Relaxed structures: ScHfRuCo

Superlattices of ScHfRuCo and ScTiRuCo were built with (001) interfaces. Each has n planes of Hf and then n of Ti, and n was varied. Each stands free: its atoms and lattice relaxed, so the two kinds of layer share one in-plane lattice. The two pure crystals are given unstrained, in the same structure.

ScHfRuCo (P4mm), spin-polarized, relaxed in r2SCAN (VASP):
{"group": "P4mm", "cell": {"a": 3.186, "c": 6.368}, "sites": [["Co", "1b", 0.5, 0.5, 0.2539], ["Hf", "1a", 0, 0, 0.4942], ["Ru", "1b", 0.5, 0.5, 0.7388], ["Sc", "1a", 0, 0, 0.9984]]}

Sc2HfTiRu2Co2 (P4mm), 1 + 1 superlattice, spin-polarized, relaxed in PBEsol (Quantum ESPRESSO):
{"group": "P4mm", "cell": {"a": 3.112, "c": 12.345}, "sites": [["Co", "1b", 0.5, 0.5, 0.1339], ["Co", "1b", 0.5, 0.5, 0.6239], ["Hf", "1a", 0, 0, 0.7456], ["Ru", "1b", 0.5, 0.5, 0.3618], ["Ru", "1b", 0.5, 0.5, 0.8733], ["Sc", "1a", 0, 0, 0.0052], ["Sc", "1a", 0, 0, 0.4953], ["Ti", "1a", 0, 0, 0.2463]]}

ScTiRuCo (P4mm), spin-polarized, relaxed in PBEsol (Quantum ESPRESSO):
{"group": "P4mm", "cell": {"a": 3.06, "c": 6.115}, "sites": [["Co", "1b", 0.5, 0.5, 0.2635], ["Ru", "1b", 0.5, 0.5, 0.7276], ["Sc", "1a", 0, 0, 0.0017], ["Ti", "1a", 0, 0, 0.4925]]}
